Relaxed structures: AuIn2Sn2

In AuIn2Sn2, a fraction x of the Sn atoms was replaced by Ag. Every composition used one cell of 10 atoms with 4 of these sites, and the atoms and the lattice relaxed.

AuIn2Sn2 (Fmm2), relaxed in PBEsol (VASP):
{"group": "Fmm2", "cell": {"a": 4.722, "b": 4.732, "c": 21.366}, "sites": [["Au", "4a", 0, 0, 0.4016], ["In", "4a", 0, 0, 0.5945], ["In", "4a", 0, 0, 0.9845], ["Sn", "4a", 0, 0, 0.2041], ["Sn", "4a", 0, 0, 0.8154]]}

AuIn2Ag2 (Fmm2), relaxed in PBEsol (VASP) (doubtful: the cells may differ in a second way, such as a distortion that only some of them made, so their differences needn't come from the stated change):
{"group": "Fmm2", "cell": {"a": 5.045, "b": 5.051, "c": 15.207}, "sites": [["Ag", "4a", 0, 0, 0.2074], ["Ag", "4a", 0, 0, 0.7995], ["Au", "4a", 0, 0, 0.395], ["In", "4a", 0, 0, 0.6112], ["In", "4a", 0, 0, 0.987]]}
